GeReS2Se2 (P3m1)

This crystal was built from SnMoS2Se2 (P3m1; itself made from SnS2 by substitution) by replacing Mo by Re, then replacing Sn by Pd, then replacing Pd by Ge.

rev-vdW-DF2: plane-wave DFT (VASP), gave the structure
LDA: plane-wave DFT (GPAW), at the rev-vdW-DF2 geometry

Computing times, on virtual CPUs of a shared server
Method | k-points | One run
rev-vdW-DF2 (VASP) | 11×11×3 | not given
LDA (GPAW) | 11×11×3 | 4 min on 2 CPUs
One run is the wall time to compute the 6-atom cell from scratch, at fixed geometry with those k-points, plus any analysis of its bands, orbitals and charges, which differs between methods.

A machine-learned potential finds that this structure, once disturbed, distorts and gains at least 179 meV per atom. The density of states is a broadened average over interpolated bands, and can be 20% or more from the value at the Fermi level itself. The formation energy's elemental references include the S8 molecule. The spins were started parallel, and another order may lie lower.

The crystal is trigonal (P3m1). Its primitive cell in extended XYZ format, in Å:
6
Lattice="3.4759 0 0 -1.7379 3.0102 0 0 0 11.6315" pbc="T T T"
S 1.738 1.003 8.752
S 0 0 0.003
Se 0 2.007 2.914
Se 0 0 5.81
Re 1.738 1.003 1.327
Ge 0 2.007 7.367

Property | Method and value
Formation energy (eV/atom) | rev-vdW-DF2 gives −0.153
Spin moment per atom (μB) | rev-vdW-DF2 gives 0.12, LDA gives 0.10
Volume per atom (Å³) | rev-vdW-DF2 gives 20.28
Density of states at E_F (states/eV per atom) | rev-vdW-DF2 gives 0.60, LDA gives 0.69

It has no band gap in rev-vdW-DF2, and the states at the Fermi level are mainly Re d.